Relaxed structures: Cu2MnSnS4

Biaxial strain was applied to Cu2MnSnS4 in the (110) plane. Positive strain is tensile. The atoms and the rest of the lattice relaxed, so that the only stress is the imposed one.

Cu2MnSnS4 (I-42m), spin-polarized, relaxed in r2SCAN (our DFT code):
{"group": "I-42m", "cell": {"a": 5.485, "c": 10.804}, "sites": [["Cu", "4d", 0, 0.5, 0.25], ["Mn", "2a", 0, 0, 0], ["S", "8i", 0.2482, 0.2482, 0.8651], ["Sn", "2b", 0, 0, 0.5]]}

Cu2MnSnS4 (I-42m), spin-polarized, relaxed in BEEF-vdW (VASP):
{"group": "I-42m", "cell": {"a": 5.556, "c": 10.985}, "sites": [["Cu", "4d", 0, 0.5, 0.25], ["Mn", "2a", 0, 0, 0], ["S", "8i", 0.2462, 0.2462, 0.1333], ["Sn", "2b", 0, 0, 0.5]]}

Cu2MnSnS4 (I-42m), spin-polarized, relaxed in r2SCAN+rVV10 (our DFT code):
{"group": "I-42m", "cell": {"a": 5.462, "c": 10.754}, "sites": [["Cu", "4d", 0, 0.5, 0.25], ["Mn", "2a", 0, 0, 0], ["S", "8i", 0.2476, 0.2476, 0.1352], ["Sn", "2b", 0, 0, 0.5]]}

Cu2MnSnS4 (I-42m), spin-polarized, relaxed in HSE06 (our DFT code):
{"group": "I-42m", "cell": {"a": 5.535, "c": 10.864}, "sites": [["Cu", "4d", 0, 0.5, 0.25], ["Mn", "2a", 0, 0, 0], ["S", "8i", 0.2479, 0.2479, 0.6327], ["Sn", "2b", 0, 0, 0.5]]}

Cu2MnSnS4 (I-42m), spin-polarized, relaxed in AM05 (SIESTA):
{"group": "I-42m", "cell": {"a": 5.445, "c": 10.717}, "sites": [["Cu", "4d", 0, 0.5, 0.25], ["Mn", "2a", 0, 0, 0], ["S", "8i", 0.2387, 0.2387, 0.8641], ["Sn", "2b", 0, 0, 0.5]]}

Cu2MnSnS4 (I-42m), +0.5% biaxial strain in the (110) plane, spin-polarized, relaxed in r2SCAN (our DFT code):
{"group": "Fmm2", "cell": {"a": 7.725, "b": 7.795, "c": 10.857}, "sites": [["Cu", "8b", 0.25, 0.25, 0.2494], ["Mn", "4a", 0, 0, 0.9994], ["S", "8c", 0, 0.2485, 0.8657], ["S", "8d", 0.248, 0, 0.1353], ["Sn", "4a", 0, 0, 0.4998]]}

Cu2MnSnS4 (I-42m), +0.5% biaxial strain in the (110) plane, spin-polarized, relaxed in PBEsol (our DFT code):
{"group": "Fmm2", "cell": {"a": 7.624, "b": 7.696, "c": 10.732}, "sites": [["Cu", "8b", 0.25, 0.25, 0.2506], ["Mn", "4a", 0, 0, 0.0004], ["S", "8c", 0, 0.2409, 0.1351], ["S", "8d", 0.2408, 0, 0.8639], ["Sn", "4a", 0, 0, 0.5004]]}

Cu2MnSnS4 (I-42m), +0.5% biaxial strain in the (110) plane, spin-polarized, relaxed in HSE06 (our DFT code):
{"group": "Fmm2", "cell": {"a": 7.797, "b": 7.867, "c": 10.92}, "sites": [["Cu", "8b", 0.25, 0.25, 0.2506], ["Mn", "4a", 0, 0, 0.0006], ["S", "8c", 0, 0.2474, 0.632], ["S", "8d", 0.2481, 0, 0.3671], ["Sn", "4a", 0, 0, 0.5001]]}

Cu2MnSnS4 (I-42m), +1% biaxial strain in the (110) plane, spin-polarized, relaxed in r2SCAN (our DFT code):
{"group": "Fmm2", "cell": {"a": 7.694, "b": 7.834, "c": 10.911}, "sites": [["Cu", "8b", 0.25, 0.25, 0.2512], ["Mn", "4a", 0, 0, 0.0011], ["S", "8c", 0, 0.2488, 0.1337], ["S", "8d", 0.2479, 0, 0.8644], ["Sn", "4a", 0, 0, 0.5004]]}

Cu2MnSnS4 (I-42m), +1% biaxial strain in the (110) plane, spin-polarized, relaxed in HSE06 (our DFT code):
{"group": "Fmm2", "cell": {"a": 7.767, "b": 7.906, "c": 10.975}, "sites": [["Cu", "8b", 0.25, 0.25, 0.2511], ["Mn", "4a", 0, 0, 0.0012], ["S", "8c", 0, 0.247, 0.6313], ["S", "8d", 0.2482, 0, 0.3669], ["Sn", "4a", 0, 0, 0.5003]]}

Cu2MnSnS4 (I-42m), +1.5% biaxial strain in the (110) plane, spin-polarized, relaxed in r2SCAN (our DFT code):
{"group": "Fmm2", "cell": {"a": 7.663, "b": 7.873, "c": 10.965}, "sites": [["Cu", "8b", 0.25, 0.25, 0.2517], ["Mn", "4a", 0, 0, 0.0016], ["S", "8c", 0, 0.2491, 0.1331], ["S", "8d", 0.2478, 0, 0.8641], ["Sn", "4a", 0, 0, 0.5006]]}

Cu2MnSnS4 (I-42m), +1.5% biaxial strain in the (110) plane, spin-polarized, relaxed in PBEsol (our DFT code):
{"group": "Fmm2", "cell": {"a": 7.557, "b": 7.773, "c": 10.839}, "sites": [["Cu", "8b", 0.25, 0.25, 0.2518], ["Mn", "4a", 0, 0, 0.0013], ["S", "8c", 0, 0.2413, 0.1339], ["S", "8d", 0.241, 0, 0.8631], ["Sn", "4a", 0, 0, 0.5012]]}

Cu2MnSnS4 (I-42m), +1.5% biaxial strain in the (110) plane, spin-polarized, relaxed in BEEF-vdW (VASP):
{"group": "Fmm2", "cell": {"a": 7.766, "b": 7.976, "c": 11.15}, "sites": [["Cu", "8b", 0.25, 0.25, 0.2515], ["Mn", "4a", 0, 0, 0.0016], ["S", "8c", 0, 0.2471, 0.1315], ["S", "8d", 0.246, 0, 0.8659], ["Sn", "4a", 0, 0, 0.5007]]}

Cu2MnSnS4 (I-42m), +1.5% biaxial strain in the (110) plane, spin-polarized, relaxed in r2SCAN+rVV10 (our DFT code):
{"group": "Fmm2", "cell": {"a": 7.624, "b": 7.84, "c": 10.916}, "sites": [["Cu", "8b", 0.25, 0.25, 0.2519], ["Mn", "4a", 0, 0, 0.0017], ["S", "8c", 0, 0.2486, 0.1333], ["S", "8d", 0.2473, 0, 0.8637], ["Sn", "4a", 0, 0, 0.5006]]}

Cu2MnSnS4 (I-42m), +1.5% biaxial strain in the (110) plane, spin-polarized, relaxed in HSE06 (our DFT code):
{"group": "Fmm2", "cell": {"a": 7.738, "b": 7.945, "c": 11.029}, "sites": [["Cu", "8b", 0.25, 0.25, 0.2517], ["Mn", "4a", 0, 0, 0.0017], ["S", "8c", 0, 0.2466, 0.6306], ["S", "8d", 0.2484, 0, 0.3667], ["Sn", "4a", 0, 0, 0.5004]]}

Cu2MnSnS4 (I-42m), +1.5% biaxial strain in the (110) plane, spin-polarized, relaxed in AM05 (SIESTA):
{"group": "Fmm2", "cell": {"a": 7.597, "b": 7.817, "c": 10.877}, "sites": [["Cu", "8b", 0.25, 0.25, 0.2482], ["Mn", "4a", 0, 0, 0.9987], ["S", "8c", 0, 0.2393, 0.8659], ["S", "8d", 0.2391, 0, 0.1371], ["Sn", "4a", 0, 0, 0.4989]]}

Cu2MnSnS4 (I-42m), +1.5% biaxial strain in the (110) plane, other dimensions held, spin-polarized, relaxed in r2SCAN (our DFT code):
{"group": "Fmm2", "cell": {"a": 7.757, "b": 7.873, "c": 10.965}, "sites": [["Cu", "8b", 0.25, 0.25, 0.2509], ["Mn", "4a", 0, 0, 0.0009], ["S", "8c", 0, 0.2492, 0.1336], ["S", "8d", 0.2485, 0, 0.8648], ["Sn", "4a", 0, 0, 0.5003]]}

Cu2MnSnS4 (I-42m), +1.5% biaxial strain in the (110) plane, other dimensions held, spin-polarized, relaxed in PBEsol (our DFT code):
{"group": "Fmm2", "cell": {"a": 7.658, "b": 7.773, "c": 10.839}, "sites": [["Cu", "8b", 0.25, 0.25, 0.2509], ["Mn", "4a", 0, 0, 0.0007], ["S", "8c", 0, 0.2419, 0.1346], ["S", "8d", 0.2417, 0, 0.8638], ["Sn", "4a", 0, 0, 0.5006]]}

Cu2MnSnS4 (I-42m), +1.5% biaxial strain in the (110) plane, other dimensions held, spin-polarized, relaxed in HSE06 (our DFT code):
{"group": "Fmm2", "cell": {"a": 7.828, "b": 7.945, "c": 11.029}, "sites": [["Cu", "8b", 0.25, 0.25, 0.2508], ["Mn", "4a", 0, 0, 0.0009], ["S", "8c", 0, 0.2466, 0.6311], ["S", "8d", 0.2475, 0, 0.3675], ["Sn", "4a", 0, 0, 0.5003]]}
